Relaxed structures: CoNi5S8

A uniaxial stress strained CoNi5S8 along [110]. Positive strain is tensile. The atoms and the rest of the lattice relaxed, so that the only stress is the imposed one.

CoNi5S8 (F-43m), relaxed in r2SCAN (VASP):
{"group": "F-43m", "cell": {"a": 9.353}, "sites": [["Co", "4c", 0.25, 0.25, 0.25], ["Ni", "4a", 0, 0, 0], ["Ni", "16e", 0.1249, 0.1249, 0.6249], ["S", "16e", 0.1187, 0.1187, 0.3813], ["S", "16e", 0.133, 0.133, 0.867]]}

CoNi5S8 (F-43m), relaxed in PBEsol (VASP):
{"group": "F-43m", "cell": {"a": 9.273}, "sites": [["Co", "4d", 0.25, 0.25, 0.75], ["Ni", "4a", 0, 0, 0], ["Ni", "16e", 0.1248, 0.1248, 0.3752], ["S", "16e", 0.1184, 0.1184, 0.6184], ["S", "16e", 0.1332, 0.1332, 0.1332]]}

CoNi5S8 (F-43m), +0.8% uniaxial strain along [110], relaxed in r2SCAN (VASP):
{"group": "Imm2", "cell": {"a": 6.595, "b": 6.667, "c": 9.334}, "sites": [["Co", "2b", 0, 0.5, 0.7491], ["Ni", "2a", 0, 0, 0.0011], ["Ni", "4c", 0.2497, 0, 0.6249], ["Ni", "4d", 0, 0.2498, 0.3751], ["S", "4c", 0.2336, 0.5, 0.3675], ["S", "4c", 0.2368, 0, 0.3809], ["S", "4d", 0, 0.237, 0.619], ["S", "4d", 0, 0.2664, 0.1326]]}

CoNi5S8 (F-43m), +0.8% uniaxial strain along [110], relaxed in PBEsol (VASP):
{"group": "Imm2", "cell": {"a": 6.536, "b": 6.61, "c": 9.255}, "sites": [["Co", "2b", 0, 0.5, 0.251], ["Ni", "2a", 0, 0, 0.9989], ["Ni", "4c", 0.2496, 0, 0.3752], ["Ni", "4d", 0, 0.2497, 0.6248], ["S", "4c", 0.233, 0.5, 0.6328], ["S", "4c", 0.2363, 0, 0.6189], ["S", "4d", 0, 0.2366, 0.3812], ["S", "4d", 0, 0.2669, 0.8671]]}

CoNi5S8 (F-43m), +1.6% uniaxial strain along [110], relaxed in r2SCAN (VASP):
{"group": "Imm2", "cell": {"a": 6.577, "b": 6.72, "c": 9.314}, "sites": [["Co", "2b", 0, 0.5, 0.7481], ["Ni", "2a", 0, 0, 0.0021], ["Ni", "4c", 0.2496, 0, 0.6248], ["Ni", "4d", 0, 0.2499, 0.3751], ["S", "4c", 0.2331, 0.5, 0.3679], ["S", "4c", 0.2363, 0, 0.3804], ["S", "4d", 0, 0.2367, 0.6194], ["S", "4d", 0, 0.2669, 0.1322]]}

CoNi5S8 (F-43m), +1.6% uniaxial strain along [110], relaxed in PBEsol (VASP):
{"group": "Imm2", "cell": {"a": 6.515, "b": 6.662, "c": 9.236}, "sites": [["Co", "2b", 0, 0.5, 0.748], ["Ni", "2a", 0, 0, 0.0022], ["Ni", "4c", 0.2495, 0, 0.6248], ["Ni", "4d", 0, 0.2498, 0.3752], ["S", "4c", 0.2324, 0.5, 0.3676], ["S", "4c", 0.2357, 0, 0.3807], ["S", "4d", 0, 0.2364, 0.6191], ["S", "4d", 0, 0.2673, 0.1325]]}

CoNi5S8 (F-43m), +2.4% uniaxial strain along [110], relaxed in r2SCAN (VASP):
{"group": "Imm2", "cell": {"a": 6.56, "b": 6.773, "c": 9.295}, "sites": [["Co", "2b", 0, 0.5, 0.7472], ["Ni", "2a", 0, 0, 0.0032], ["Ni", "4c", 0.2496, 0, 0.6248], ["Ni", "4d", 0, 0.25, 0.3751], ["S", "4c", 0.2326, 0.5, 0.3684], ["S", "4c", 0.2358, 0, 0.38], ["S", "4d", 0, 0.2364, 0.6197], ["S", "4d", 0, 0.2674, 0.1319]]}

CoNi5S8 (F-43m), +2.4% uniaxial strain along [110], relaxed in PBEsol (VASP):
{"group": "Imm2", "cell": {"a": 6.493, "b": 6.715, "c": 9.217}, "sites": [["Co", "2b", 0, 0.5, 0.747], ["Ni", "2a", 0, 0, 0.0034], ["Ni", "4c", 0.2495, 0, 0.6248], ["Ni", "4d", 0, 0.2498, 0.3751], ["S", "4c", 0.2319, 0.5, 0.3681], ["S", "4c", 0.2351, 0, 0.3803], ["S", "4d", 0, 0.2362, 0.6195], ["S", "4d", 0, 0.2677, 0.1321]]}

CoNi5S8 (F-43m), +2.4% uniaxial strain along [110], other dimensions held, relaxed in r2SCAN (VASP):
{"group": "Imm2", "cell": {"a": 6.614, "b": 6.773, "c": 9.353}, "sites": [["Co", "2b", 0, 0.5, 0.252], ["Ni", "2a", 0, 0, 0.9977], ["Ni", "4c", 0.2498, 0, 0.3751], ["Ni", "4d", 0, 0.2501, 0.6249], ["S", "4c", 0.2327, 0.5, 0.632], ["S", "4c", 0.236, 0, 0.6197], ["S", "4d", 0, 0.2364, 0.3806], ["S", "4d", 0, 0.2674, 0.8678]]}

CoNi5S8 (F-43m), +2.4% uniaxial strain along [110], other dimensions held, relaxed in PBEsol (VASP):
{"group": "Imm2", "cell": {"a": 6.557, "b": 6.715, "c": 9.273}, "sites": [["Co", "2b", 0, 0.5, 0.252], ["Ni", "2a", 0, 0, 0.9978], ["Ni", "4c", 0.2496, 0, 0.3752], ["Ni", "4d", 0, 0.2499, 0.6249], ["S", "4c", 0.2318, 0.5, 0.6323], ["S", "4c", 0.2352, 0, 0.6194], ["S", "4d", 0, 0.236, 0.3807], ["S", "4d", 0, 0.2678, 0.8676]]}
